Relaxed structures from a DFT study of interstitial Fe in C (Fd-3m)

They can include metastable forms and reference structures, such as a clean host or a free molecule. Learned potentials proposed many of the starting structures, and made any amorphous part.

A periodic cell (C128Fe, charge +2), relaxed in HSE06:
129
Lattice="7.1195 -7.1195 0 7.1195 0 7.1195 0 -7.1195 7.1195" pbc="T T T"
C 4.894 -3.996 1.349
C 3.112 -2.222 1.338
C 1.332 -0.449 1.333
C 6.688 -5.782 1.356
C 7.558 -8.456 2.226
C 5.786 -6.677 2.234
C 4.005 -4.896 2.232
C 2.222 -3.115 2.23
C 6.674 -7.565 3.118
C 4.897 -5.786 3.119
C 8.443 -5.786 3.109
C 3.115 -4.008 3.116
C 6.675 -4.007 3.117
C 1.328 -2.227 3.115
C 4.899 -2.248 3.099
C 3.042 -0.478 3.059
C 7.571 -10.225 4.008
C 5.781 -8.45 4.004
C 9.321 -8.467 4.005
C 4.003 -6.673 4.006
C 7.558 -6.673 4.006
C 2.229 -4.894 4.007
C 5.783 -4.896 4.006
C 4.002 -3.125 4.002
C 4.804 -0.603 4.758
C 6.675 -9.336 4.893
C 4.895 -7.56 4.893
C 8.447 -7.559 4.894
C 3.118 -5.783 4.896
C 6.672 -5.784 4.895
C 1.347 -3.995 4.897
C 4.896 -4.008 4.894
C 8.435 -3.991 4.894
C 3.098 -2.244 4.89
C 6.685 -2.238 4.895
C 10.085 -5.65 5
C 7.601 -11.982 5.809
C 5.78 -10.215 5.794
C 9.342 -10.235 5.784
C 7.562 -8.45 5.786
C 11.101 -8.483 5.768
C 4.003 -8.447 5.782
C 2.231 -6.674 5.786
C 5.783 -6.673 5.783
C 9.317 -6.662 5.806
C 4.005 -4.895 5.784
C 7.554 -4.893 5.788
C 5.784 -3.12 5.783
C 6.678 -11.113 6.682
C 4.891 -9.335 6.679
C 8.457 -9.34 6.672
C 3.117 -7.564 6.673
C 6.676 -7.561 6.672
C 10.242 -7.558 6.668
C 1.353 -5.78 6.684
C 4.896 -5.785 6.671
C 8.438 -5.78 6.692
C 3.117 -4.005 6.672
C 6.673 -4.005 6.674
C 10.204 -3.946 6.748
C 4.895 -2.233 6.668
C 8.454 -2.225 6.678
C 6.725 -0.508 6.705
C 12.125 -5.864 6.824
C 7.586 -13.789 7.585
C 5.799 -11.985 7.603
C 9.349 -12.011 7.565
C 4.003 -10.213 7.588
C 7.566 -10.224 7.567
C 11.122 -10.237 7.559
C 2.224 -8.453 7.564
C 5.788 -8.457 7.556
C 9.347 -8.452 7.561
C 12.9 -8.474 7.576
C 4.005 -6.677 7.556
C 7.564 -6.674 7.565
C 11.135 -6.696 7.594
C 5.785 -4.897 7.559
C 9.331 -4.893 7.587
C 7.562 -3.119 7.566
C 10.238 -9.344 8.449
C 4.901 -7.577 8.433
C 3.109 -5.789 8.442
C 6.687 -5.787 8.442
C 4.896 -4.008 8.446
C 8.456 -11.123 8.452
C 6.677 -9.342 8.454
C 8.461 -7.561 8.453
C 12.019 -7.581 8.473
C 10.239 -5.785 8.464
C 8.453 -4.004 8.463
C 6.675 -2.231 8.455
C 9.32 -13.793 9.324
C 7.566 -12.01 9.349
C 11.111 -12.022 9.324
C 5.788 -10.24 9.343
C 9.342 -10.233 9.336
C 12.897 -10.228 9.333
C 4.008 -8.476 9.319
C 7.575 -8.457 9.34
C 11.123 -8.457 9.345
C 5.818 -6.7 9.303
C 9.348 -6.676 9.348
C 7.573 -4.899 9.338
C 4.904 -5.834 10.121
C 10.229 -11.123 10.225
C 8.459 -9.345 10.234
C 12.013 -9.333 10.224
C 6.689 -7.573 10.23
C 10.238 -7.563 10.235
C 8.463 -5.784 10.236
C 6.703 -3.978 10.207
C 4.042 -6.914 10.923
C 9.309 -11.999 11.101
C 12.977 -11.936 11.059
C 7.562 -10.234 11.122
C 11.101 -10.198 11.095
C 5.816 -8.497 11.105
C 9.344 -8.449 11.122
C 7.583 -6.685 11.131
C 11.98 -11.021 11.999
C 10.225 -9.327 12.012
C 8.466 -7.57 12.018
Fe 11.951 -12.974 12.053
C 6.779 -5.772 12.055
C 10.913 -11.84 12.898
C 9.323 -10.21 12.904
C 7.581 -8.473 12.902
C 13.084 -13.758 13.125

A periodic cell (C128Fe, charge +1, net moment 1 μB), relaxed in HSE06:
129
Lattice="7.1195 -7.1195 0 7.1195 0 7.1195 0 -7.1195 7.1195" pbc="T T T"
C 3.104 -2.229 1.332
C 1.317 -0.446 1.329
C 6.682 -5.776 1.357
C 4.894 -3.991 1.356
C 7.547 -8.456 2.224
C 5.784 -6.672 2.235
C 4.001 -4.894 2.235
C 2.214 -3.119 2.229
C 3.002 -0.515 3.046
C 6.673 -7.561 3.12
C 4.895 -5.784 3.121
C 8.455 -5.786 3.124
C 3.111 -4.008 3.118
C 6.681 -4.006 3.121
C 4.901 -2.261 3.089
C 1.317 -2.232 3.114
C 7.57 -10.219 4.01
C 9.306 -8.478 3.997
C 5.784 -8.446 4.009
C 4.003 -6.672 4.007
C 7.563 -6.671 4.01
C 2.224 -4.894 4.009
C 5.785 -4.896 4.007
C 4.001 -3.128 4
C 4.811 -0.628 4.703
C 6.683 -9.323 4.903
C 4.895 -7.558 4.896
C 8.455 -7.557 4.894
C 3.116 -5.783 4.897
C 6.675 -5.782 4.898
C 1.345 -3.992 4.901
C 4.896 -4.009 4.894
C 8.448 -3.992 4.901
C 3.093 -2.247 4.885
C 6.688 -2.24 4.89
C 10.148 -5.655 5.025
C 11.105 -8.483 5.745
C 7.601 -11.978 5.821
C 5.792 -10.184 5.822
C 9.344 -10.236 5.785
C 4.002 -8.445 5.785
C 7.571 -8.441 5.789
C 2.224 -6.671 5.786
C 5.786 -6.672 5.785
C 9.342 -6.663 5.798
C 4.005 -4.895 5.785
C 7.562 -4.891 5.788
C 5.785 -3.118 5.781
C 6.683 -11.102 6.697
C 4.894 -9.324 6.69
C 8.463 -9.338 6.675
C 3.111 -7.563 6.671
C 6.681 -7.558 6.674
C 10.251 -7.558 6.661
C 1.345 -5.779 6.687
C 4.896 -5.786 6.671
C 8.449 -5.779 6.688
C 3.117 -4.006 6.674
C 6.671 -4.006 6.673
C 10.205 -3.938 6.742
C 4.893 -2.227 6.661
C 8.443 -2.216 6.676
C 6.692 -0.462 6.7
C 12.033 -5.756 6.797
C 7.57 -13.788 7.581
C 5.793 -11.977 7.614
C 9.343 -12.014 7.564
C 3.998 -10.209 7.591
C 7.575 -10.223 7.576
C 11.125 -10.239 7.561
C 2.214 -8.451 7.561
C 5.79 -8.457 7.556
C 9.357 -8.452 7.56
C 12.892 -8.459 7.568
C 4.001 -6.681 7.551
C 7.573 -6.672 7.563
C 11.124 -6.677 7.591
C 5.785 -4.899 7.561
C 9.33 -4.885 7.588
C 7.554 -3.114 7.565
C 4.902 -7.591 8.418
C 3.094 -5.795 8.432
C 6.688 -5.79 8.441
C 8.463 -11.123 8.462
C 6.683 -9.342 8.457
C 10.245 -9.345 8.454
C 8.467 -7.564 8.451
C 12.014 -7.567 8.466
C 10.23 -5.781 8.468
C 4.893 -4.02 8.453
C 8.443 -4.003 8.464
C 6.664 -2.227 8.452
C 9.306 -13.802 9.322
C 11.105 -12.054 9.317
C 5.79 -10.244 9.342
C 9.358 -10.239 9.348
C 12.892 -10.231 9.339
C 3.995 -8.493 9.306
C 7.582 -8.458 9.342
C 11.126 -8.453 9.348
C 5.821 -6.713 9.283
C 9.344 -6.673 9.35
C 7.562 -4.899 9.345
C 7.572 -12.011 9.358
C 4.81 -5.978 10.05
C 10.251 -11.138 10.242
C 8.467 -9.348 10.236
C 12.015 -9.334 10.233
C 6.69 -7.576 10.223
C 10.236 -7.562 10.236
C 8.457 -5.782 10.236
C 6.692 -3.98 10.217
C 4.055 -6.981 10.818
C 9.342 -12.001 11.137
C 7.572 -10.236 11.127
C 11.124 -10.208 11.123
C 5.821 -8.516 11.087
C 9.345 -8.45 11.126
C 7.576 -6.673 11.126
C 13.026 -11.838 11.2
Fe 11.971 -13.014 11.902
C 12.034 -11.002 12.043
C 10.229 -9.331 12.019
C 8.458 -7.564 12.017
C 6.772 -5.749 12.05
C 9.329 -10.212 12.915
C 7.562 -8.454 12.901
C 11.028 -11.904 13.016
C 13.025 -13.719 13.079

A periodic cell (C128Fe, net moment 2 μB), relaxed in HSE06:
129
Lattice="7.1195 -7.1195 0 7.1195 0 7.1195 0 -7.1195 7.1195" pbc="T T T"
C 3.105 -2.238 1.323
C 1.317 -0.445 1.328
C 6.683 -5.776 1.353
C 4.897 -3.993 1.352
C 7.549 -8.457 2.223
C 5.785 -6.672 2.232
C 4.003 -4.894 2.232
C 2.213 -3.12 2.227
C 3.005 -0.53 3.031
C 6.673 -7.562 3.119
C 4.897 -5.783 3.119
C 8.454 -5.786 3.122
C 3.113 -4.008 3.115
C 6.68 -4.006 3.119
C 4.901 -2.26 3.085
C 1.317 -2.233 3.116
C 7.573 -10.221 4.008
C 9.306 -8.478 3.993
C 5.785 -8.448 4.008
C 4.005 -6.671 4.008
C 7.562 -6.672 4.008
C 2.229 -4.892 4.009
C 5.785 -4.895 4.007
C 4.002 -3.126 3.997
C 4.805 -0.622 4.696
C 6.684 -9.327 4.903
C 4.897 -7.56 4.897
C 8.454 -7.558 4.894
C 3.118 -5.782 4.898
C 6.675 -5.782 4.897
C 1.356 -3.989 4.905
C 4.896 -4.007 4.893
C 8.441 -3.989 4.898
C 3.097 -2.242 4.885
C 6.683 -2.235 4.888
C 10.119 -5.659 5.021
C 11.107 -8.476 5.742
C 7.622 -11.976 5.824
C 5.794 -10.191 5.821
C 9.35 -10.231 5.784
C 4.004 -8.448 5.785
C 7.571 -8.444 5.788
C 2.228 -6.671 5.788
C 5.786 -6.672 5.785
C 9.328 -6.659 5.801
C 4.007 -4.894 5.786
C 7.558 -4.891 5.79
C 5.783 -3.115 5.781
C 6.692 -11.1 6.699
C 4.897 -9.328 6.688
C 8.466 -9.336 6.676
C 3.113 -7.565 6.671
C 6.68 -7.56 6.675
C 10.249 -7.554 6.658
C 1.356 -5.775 6.691
C 4.896 -5.787 6.673
C 8.441 -5.782 6.691
C 3.119 -4.005 6.676
C 6.669 -4.004 6.675
C 10.204 -3.943 6.738
C 4.894 -2.222 6.66
C 8.442 -2.215 6.674
C 6.693 -0.453 6.696
C 12.041 -5.757 6.786
C 7.573 -13.791 7.579
C 5.794 -11.979 7.607
C 9.349 -12.016 7.569
C 3.998 -10.215 7.585
C 7.577 -10.22 7.579
C 11.128 -10.238 7.562
C 2.213 -8.453 7.56
C 5.788 -8.459 7.556
C 12.896 -8.455 7.563
C 9.359 -8.449 7.561
C 4.002 -6.683 7.553
C 7.566 -6.67 7.567
C 11.13 -6.674 7.585
C 5.784 -4.899 7.564
C 9.327 -4.886 7.588
C 7.553 -3.114 7.566
C 4.901 -7.595 8.419
C 3.097 -5.795 8.437
C 6.683 -5.792 8.446
C 8.466 -11.122 8.463
C 6.683 -9.339 8.46
C 10.246 -9.345 8.454
C 8.466 -7.561 8.453
C 12.015 -7.567 8.463
C 10.232 -5.782 8.465
C 4.894 -4.021 8.458
C 8.442 -4.005 8.465
C 6.663 -2.227 8.453
C 9.306 -13.806 9.321
C 11.107 -12.057 9.324
C 5.788 -10.244 9.34
C 12.897 -10.236 9.344
C 3.984 -8.502 9.297
C 7.581 -8.453 9.346
C 11.127 -8.453 9.347
C 5.812 -6.712 9.288
C 7.56 -4.899 9.348
C 7.572 -12.012 9.356
C 9.359 -10.238 9.351
C 9.345 -6.672 9.35
C 4.804 -5.985 10.057
C 10.249 -11.141 10.246
C 8.466 -9.347 10.238
C 12.016 -9.337 10.233
C 6.686 -7.57 10.229
C 10.238 -7.561 10.237
C 8.458 -5.781 10.239
C 6.694 -3.984 10.227
C 4.034 -6.985 10.814
C 9.328 -11.998 11.141
C 7.566 -10.233 11.129
C 11.13 -10.214 11.125
C 5.812 -8.512 11.087
C 9.346 -8.449 11.127
C 7.577 -6.664 11.135
C 13.047 -11.856 11.221
Fe 11.917 -13.021 11.896
C 12.041 -11.013 12.042
C 10.231 -9.334 12.018
C 8.459 -7.561 12.018
C 6.791 -5.726 12.073
C 9.327 -10.212 12.914
C 7.56 -8.451 12.901
C 11.019 -11.907 13.013
C 13.045 -13.698 13.062

A periodic cell (C128Fe, charge -1, net moment 1 μB), relaxed in HSE06:
129
Lattice="7.1195 -7.1195 0 7.1195 0 7.1195 0 -7.1195 7.1195" pbc="T T T"
C 3.101 -2.243 1.317
C 1.315 -0.443 1.328
C 6.685 -5.773 1.355
C 4.899 -3.989 1.354
C 7.548 -8.457 2.222
C 5.786 -6.67 2.232
C 4.003 -4.892 2.232
C 2.21 -3.121 2.226
C 2.991 -0.542 3.018
C 6.673 -7.561 3.119
C 4.897 -5.782 3.119
C 8.46 -5.785 3.126
C 3.111 -4.01 3.115
C 6.681 -4.005 3.12
C 4.901 -2.263 3.081
C 1.315 -2.233 3.117
C 7.574 -10.218 4.006
C 9.303 -8.481 3.99
C 5.786 -8.448 4.01
C 4.005 -6.67 4.01
C 7.565 -6.671 4.009
C 2.225 -4.891 4.009
C 5.785 -4.894 4.008
C 4 -3.127 3.995
C 4.787 -0.631 4.669
C 6.685 -9.325 4.906
C 4.897 -7.56 4.898
C 8.46 -7.554 4.895
C 3.116 -5.782 4.898
C 6.677 -5.782 4.898
C 1.354 -3.987 4.906
C 4.895 -4.006 4.893
C 8.445 -3.989 4.899
C 3.094 -2.244 4.885
C 6.681 -2.231 4.887
C 10.151 -5.658 5.024
C 11.108 -8.476 5.733
C 7.622 -11.977 5.822
C 5.793 -10.185 5.827
C 9.349 -10.232 5.783
C 4.004 -8.448 5.787
C 7.575 -8.44 5.788
C 2.225 -6.671 5.788
C 5.786 -6.671 5.786
C 9.339 -6.651 5.8
C 4.006 -4.894 5.785
C 7.559 -4.889 5.791
C 5.784 -3.114 5.78
C 6.692 -11.097 6.702
C 4.898 -9.326 6.691
C 8.469 -9.334 6.677
C 3.111 -7.565 6.67
C 6.681 -7.559 6.675
C 10.255 -7.551 6.654
C 1.354 -5.774 6.692
C 4.895 -5.787 6.674
C 8.445 -5.781 6.691
C 3.12 -4.004 6.676
C 6.669 -4.004 6.676
C 10.21 -3.947 6.733
C 4.893 -2.219 6.657
C 8.438 -2.213 6.672
C 6.687 -0.437 6.698
C 12.044 -5.737 6.774
C 7.573 -13.793 7.581
C 5.793 -11.972 7.614
C 9.349 -12.016 7.568
C 3.997 -10.217 7.583
C 7.58 -10.219 7.58
C 11.131 -10.237 7.563
C 2.21 -8.454 7.558
C 5.788 -8.459 7.556
C 9.362 -8.445 7.56
C 12.896 -8.449 7.561
C 4 -6.685 7.553
C 7.568 -6.668 7.567
C 11.136 -6.665 7.576
C 5.784 -4.9 7.566
C 9.328 -4.883 7.588
C 7.551 -3.112 7.568
C 4.901 -7.599 8.417
C 3.095 -5.795 8.435
C 6.681 -5.793 8.449
C 8.469 -11.122 8.466
C 6.684 -9.34 8.46
C 10.248 -9.344 8.455
C 8.467 -7.56 8.453
C 12.015 -7.562 8.461
C 10.233 -5.78 8.463
C 4.894 -4.024 8.461
C 8.438 -4.007 8.466
C 6.658 -2.226 8.454
C 9.302 -13.809 9.318
C 11.108 -12.066 9.324
C 5.788 -10.244 9.341
C 12.896 -10.238 9.349
C 3.977 -8.51 9.289
C 7.582 -8.454 9.346
C 11.128 -8.451 9.349
C 5.809 -6.718 9.286
C 9.346 -6.669 9.35
C 7.575 -12.012 9.359
C 9.363 -10.239 9.354
C 7.554 -4.896 9.354
C 4.787 -6.011 10.048
C 10.255 -11.145 10.249
C 8.467 -9.346 10.24
C 12.015 -9.339 10.237
C 6.686 -7.572 10.228
C 10.238 -7.56 10.239
C 8.454 -5.782 10.24
C 6.688 -3.981 10.243
C 4.024 -7.014 10.786
C 9.34 -11.999 11.149
C 7.567 -10.232 11.131
C 11.136 -10.223 11.135
C 5.809 -8.514 11.082
C 9.347 -8.449 11.129
C 7.568 -6.66 11.139
C 13.051 -11.836 11.251
Fe 11.916 -13.07 11.847
C 10.233 -9.337 12.02
C 8.454 -7.56 12.017
C 12.044 -11.024 12.063
C 6.783 -5.724 12.075
C 9.327 -10.212 12.916
C 7.554 -8.445 12.903
C 11.043 -11.905 13.015
C 13.049 -13.667 13.082

A periodic cell (C128Fe, charge -2), relaxed in HSE06:
129
Lattice="7.1195 -7.1195 0 7.1195 0 7.1195 0 -7.1195 7.1195" pbc="T T T"
C 6.651 -5.792 1.315
C 4.872 -4.015 1.324
C 3.103 -2.229 1.325
C 1.322 -0.443 1.311
C 7.532 -8.453 2.195
C 5.751 -6.684 2.204
C 3.974 -4.901 2.21
C 2.208 -3.105 2.219
C 8.411 -5.732 3.041
C 6.62 -7.554 3.074
C 4.869 -5.788 3.098
C 3.099 -4.004 3.107
C 6.652 -4.005 3.1
C 1.306 -2.184 3.078
C 4.874 -2.233 3.114
C 3.12 -0.418 3.052
C 9.2 -8.238 3.809
C 7.42 -6.577 3.886
C 7.568 -10.221 4.005
C 5.774 -8.462 4.001
C 3.989 -6.685 3.994
C 2.214 -4.903 3.993
C 5.752 -4.894 3.993
C 4.005 -3.136 4.015
C 8.454 -7.216 4.525
C 10.24 -5.742 4.848
C 6.651 -9.368 4.908
C 4.883 -7.575 4.885
C 3.106 -5.797 4.884
C 6.621 -5.764 4.863
C 1.34 -4.013 4.889
C 4.896 -4.029 4.881
C 8.441 -4.002 4.871
C 6.67 -2.238 4.885
C 4.891 -0.476 4.904
C 3.291 -2.391 5.039
C 9.2 -6.499 5.546
Fe 9.175 -8.272 5.584
C 7.553 -12.025 5.775
C 5.757 -10.261 5.774
C 9.359 -10.314 5.808
C 3.992 -8.465 5.774
C 2.214 -6.685 5.773
C 5.774 -6.692 5.771
C 4 -4.918 5.78
C 7.532 -4.884 5.762
C 5.801 -3.146 5.784
C 7.45 -8.595 5.904
C 11.242 -8.546 5.855
C 8.425 -5.768 6.613
C 6.648 -11.154 6.673
C 4.877 -9.358 6.668
C 3.107 -7.574 6.662
C 6.652 -7.598 6.678
C 1.326 -5.794 6.663
C 4.892 -5.805 6.663
C 11.995 -5.804 6.661
C 3.112 -4.049 6.696
C 6.673 -4.018 6.659
C 10.223 -4.016 6.658
C 4.972 -2.278 6.706
C 8.448 -2.234 6.662
C 6.67 -0.457 6.666
C 8.362 -9.452 6.763
C 10.411 -7.73 6.82
C 7.55 -13.8 7.546
C 5.755 -12.034 7.548
C 7.569 -6.696 7.53
C 9.327 -4.91 7.533
C 9.337 -12.034 7.563
C 7.531 -10.295 7.605
C 11.134 -10.267 7.576
C 3.983 -10.243 7.553
C 2.212 -8.46 7.551
C 5.756 -8.464 7.571
C 9.36 -8.499 7.623
C 12.92 -8.475 7.575
C 3.997 -6.686 7.553
C 11.124 -6.705 7.564
C 5.785 -4.914 7.554
C 7.559 -3.125 7.554
C 4.884 -7.58 8.449
C 8.46 -7.58 8.441
C 3.106 -5.786 8.431
C 6.681 -5.803 8.438
C 10.219 -5.799 8.433
C 8.452 -4.013 8.441
C 6.674 -2.23 8.447
C 8.437 -11.145 8.455
C 6.647 -9.364 8.464
C 10.231 -9.387 8.478
C 12.015 -7.571 8.456
C 4.9 -4.028 8.457
C 9.337 -13.767 9.293
C 7.539 -11.999 9.308
C 11.12 -12.028 9.337
C 9.337 -10.254 9.344
C 5.754 -10.239 9.344
C 12.905 -10.244 9.343
C 3.994 -8.455 9.331
C 7.552 -8.465 9.333
C 11.119 -8.471 9.346
C 5.782 -6.688 9.332
C 9.333 -6.684 9.332
C 7.562 -4.904 9.333
C 10.226 -11.123 10.215
C 8.445 -9.353 10.222
C 12.011 -9.353 10.233
C 6.668 -7.579 10.226
C 10.226 -7.575 10.226
C 4.897 -5.8 10.228
C 8.45 -5.795 10.224
C 6.681 -4.009 10.232
C 11.115 -13.804 11.114
C 9.337 -11.984 11.076
C 12.9 -12.023 11.116
C 7.55 -10.236 11.109
C 11.116 -10.244 11.114
C 5.774 -8.467 11.117
C 9.333 -8.464 11.113
C 7.555 -6.685 11.114
C 12.003 -11.139 12.009
C 10.226 -9.353 12.003
C 8.446 -7.575 12.003
C 6.667 -5.797 12.007
C 12.893 -13.809 12.895
C 11.114 -12.02 12.884
C 9.332 -10.242 12.888
C 7.556 -8.464 12.893

A periodic cell (C128Fe, charge -4), relaxed in HSE06:
129
Lattice="7.1195 -7.1195 0 7.1195 0 7.1195 0 -7.1195 7.1195" pbc="T T T"
C 6.667 -5.786 1.329
C 4.894 -4.012 1.329
C 3.133 -2.219 1.327
C 1.342 -0.428 1.328
C 7.575 -8.44 2.212
C 5.78 -6.679 2.228
C 4 -4.899 2.229
C 2.237 -3.103 2.213
C 6.679 -7.557 3.112
C 4.894 -5.787 3.116
C 8.459 -5.787 3.122
C 3.124 -4.001 3.111
C 6.673 -4.007 3.117
C 1.359 -2.204 3.105
C 4.894 -2.221 3.121
C 3.099 -0.461 3.151
C 7.618 -10.18 3.969
C 9.331 -8.468 4.001
C 5.79 -8.444 4
C 4.002 -6.675 4.007
C 7.56 -6.678 4.009
C 2.235 -4.889 3.999
C 5.781 -4.897 4.007
C 4 -3.12 4.008
C 10.904 -6.892 4.214
C 6.699 -9.321 4.889
C 4.896 -7.564 4.893
C 8.425 -7.588 4.909
C 3.117 -5.783 4.893
C 6.675 -5.786 4.897
C 1.359 -3.982 4.889
C 4.895 -4.006 4.896
C 8.46 -4.013 4.896
C 3.093 -2.258 4.908
C 6.666 -2.219 4.894
C 10.117 -5.877 4.987
C 4.797 -0.567 4.989
C 7.58 -11.989 5.741
C 5.81 -10.218 5.742
C 9.34 -10.244 5.782
C 11.072 -8.553 5.833
C 4.006 -8.458 5.782
C 7.555 -8.457 5.782
C 2.218 -6.672 5.781
C 5.78 -6.676 5.786
C 9.251 -6.724 5.833
C 4.003 -4.898 5.785
C 7.561 -4.899 5.788
C 5.781 -3.118 5.789
C 12.676 -6.902 6.01
C 10.9 -5.104 6.003
C 6.659 -11.141 6.645
C 4.902 -9.353 6.661
C 8.44 -9.361 6.679
C 3.118 -7.56 6.67
C 6.67 -7.567 6.678
C 10.191 -7.61 6.719
C 1.326 -5.779 6.66
C 4.897 -5.784 6.675
C 8.427 -5.799 6.699
C 3.112 -4.012 6.678
C 6.679 -4.003 6.667
C 10.217 -4.041 6.691
C 4.882 -2.255 6.697
C 8.463 -2.217 6.657
C 6.639 -0.462 6.691
C 11.919 -5.878 6.794
C 7.575 -3.102 7.55
C 7.555 -13.791 7.552
C 5.755 -12.038 7.555
C 9.341 -12.023 7.567
C 7.547 -10.25 7.563
C 4.006 -10.239 7.553
C 11.127 -10.243 7.569
C 5.775 -8.457 7.566
C 9.315 -8.482 7.59
C 12.911 -8.469 7.578
C 2.23 -8.449 7.559
C 4.006 -6.673 7.569
C 7.557 -6.673 7.568
C 5.79 -4.89 7.554
C 9.331 -4.89 7.578
C 11.075 -6.722 7.66
C 6.699 -5.78 8.43
C 4.9 -3.982 8.431
C 8.477 -3.994 8.433
C 6.683 -2.205 8.434
C 8.45 -11.133 8.46
C 6.667 -9.35 8.46
C 10.231 -9.36 8.47
C 4.902 -7.551 8.464
C 8.442 -7.571 8.47
C 12.003 -7.588 8.483
C 3.131 -5.78 8.465
C 10.212 -5.798 8.485
C 7.559 -12.024 9.348
C 11.165 -11.99 9.329
C 5.774 -10.239 9.348
C 12.937 -10.183 9.293
C 4.006 -8.444 9.349
C 5.812 -6.633 9.328
C 7.617 -4.859 9.29
C 9.354 -13.793 9.352
C 9.346 -10.252 9.362
C 7.547 -8.453 9.36
C 11.127 -8.459 9.352
C 9.34 -6.672 9.352
C 5.105 -5.581 10.089
C 6.814 -3.867 10.097
C 8.45 -9.35 10.243
C 12.02 -9.32 10.211
C 10.231 -7.569 10.239
C 8.479 -5.779 10.211
C 10.264 -11.141 10.252
C 6.659 -7.536 10.251
C 13.136 -11.787 10.898
C 7.56 -10.238 11.134
C 11.165 -10.218 11.099
C 9.341 -8.457 11.133
C 5.754 -8.446 11.148
C 7.581 -6.632 11.098
C 9.35 -12.042 11.15
C 12.222 -10.978 11.81
C 6.824 -5.582 11.81
Fe 12.139 -12.779 11.892
C 10.249 -9.354 12.009
C 8.444 -7.552 12.008
C 9.353 -10.241 12.902
C 7.556 -8.444 12.901

A periodic cell (C128Fe, charge -3, net moment 1 μB), relaxed in HSE06:
129
Lattice="7.1195 -7.1195 0 7.1195 0 7.1195 0 -7.1195 7.1195" pbc="T T T"
C 6.67 -5.786 1.331
C 4.893 -4.009 1.331
C 3.13 -2.219 1.328
C 1.341 -0.432 1.328
C 7.572 -8.442 2.215
C 5.78 -6.678 2.227
C 4.001 -4.898 2.228
C 2.237 -3.105 2.215
C 6.677 -7.558 3.112
C 4.895 -5.786 3.116
C 8.457 -5.788 3.12
C 3.123 -4.002 3.112
C 6.673 -4.008 3.116
C 1.356 -2.206 3.107
C 4.893 -2.222 3.118
C 3.092 -0.466 3.138
C 7.614 -10.185 3.972
C 9.327 -8.472 4.001
C 5.789 -8.446 4
C 4.003 -6.675 4.008
C 7.559 -6.679 4.008
C 2.234 -4.889 3.999
C 5.781 -4.897 4.007
C 4.001 -3.119 4.007
C 10.91 -6.88 4.177
C 6.698 -9.323 4.889
C 4.897 -7.564 4.893
C 8.428 -7.587 4.907
C 3.116 -5.784 4.894
C 6.673 -5.787 4.896
C 1.359 -3.982 4.889
C 4.894 -4.007 4.896
C 8.457 -4.01 4.897
C 3.095 -2.254 4.906
C 6.67 -2.222 4.896
C 10.117 -5.862 4.971
C 4.817 -0.559 4.968
C 7.582 -11.99 5.748
C 5.809 -10.217 5.75
C 9.341 -10.242 5.783
C 4.007 -8.458 5.782
C 7.556 -8.457 5.784
C 11.078 -8.535 5.827
C 2.22 -6.673 5.782
C 5.781 -6.676 5.787
C 9.262 -6.719 5.828
C 4.003 -4.898 5.786
C 7.559 -4.898 5.788
C 5.781 -3.118 5.788
C 12.723 -6.886 5.992
C 10.908 -5.066 5.989
C 6.662 -11.138 6.649
C 4.9 -9.353 6.663
C 8.442 -9.358 6.68
C 3.119 -7.561 6.67
C 6.67 -7.568 6.678
C 10.198 -7.602 6.71
C 1.329 -5.779 6.662
C 4.896 -5.784 6.675
C 8.428 -5.796 6.696
C 3.112 -4.012 6.679
C 6.678 -4.002 6.668
C 10.211 -4.028 6.695
C 4.883 -2.252 6.694
C 8.46 -2.218 6.66
C 6.653 -0.466 6.695
C 11.939 -5.857 6.785
C 7.559 -13.792 7.556
C 5.761 -12.035 7.558
C 9.342 -12.023 7.568
C 4.004 -10.238 7.558
C 7.549 -10.249 7.564
C 11.126 -10.243 7.568
C 5.775 -8.457 7.567
C 9.32 -8.478 7.588
C 12.907 -8.471 7.58
C 2.229 -8.449 7.558
C 4.006 -6.674 7.569
C 7.556 -6.673 7.567
C 11.079 -6.717 7.641
C 5.789 -4.89 7.555
C 9.327 -4.891 7.581
C 7.573 -3.105 7.552
C 6.698 -5.779 8.433
C 4.901 -3.984 8.434
C 8.475 -3.997 8.435
C 6.682 -2.206 8.435
C 8.451 -11.132 8.459
C 10.231 -9.359 8.468
C 6.667 -9.349 8.459
C 4.901 -7.553 8.464
C 8.442 -7.57 8.468
C 12.002 -7.585 8.48
C 3.129 -5.782 8.464
C 10.216 -5.796 8.481
C 9.349 -13.794 9.348
C 7.56 -12.023 9.347
C 11.159 -11.994 9.331
C 5.776 -10.238 9.348
C 12.936 -10.187 9.296
C 4.004 -8.448 9.348
C 5.809 -6.64 9.329
C 7.613 -4.862 9.295
C 9.345 -10.25 9.361
C 7.549 -8.455 9.359
C 11.125 -8.458 9.352
C 9.341 -6.674 9.351
C 5.082 -5.605 10.103
C 6.803 -3.878 10.108
C 8.451 -9.35 10.244
C 12.021 -9.323 10.212
C 10.232 -7.568 10.24
C 6.662 -7.541 10.249
C 8.478 -5.779 10.211
C 10.261 -11.14 10.251
C 13.119 -11.802 10.913
C 9.346 -12.037 11.147
C 7.559 -10.239 11.132
C 11.159 -10.22 11.104
C 9.343 -8.458 11.132
C 5.76 -8.449 11.146
C 7.582 -6.639 11.1
C 12.201 -10.991 11.834
C 6.813 -5.604 11.833
Fe 12.121 -12.797 11.909
C 10.248 -9.354 12.012
C 8.448 -7.553 12.008
C 9.348 -10.238 12.904
C 7.559 -8.447 12.902
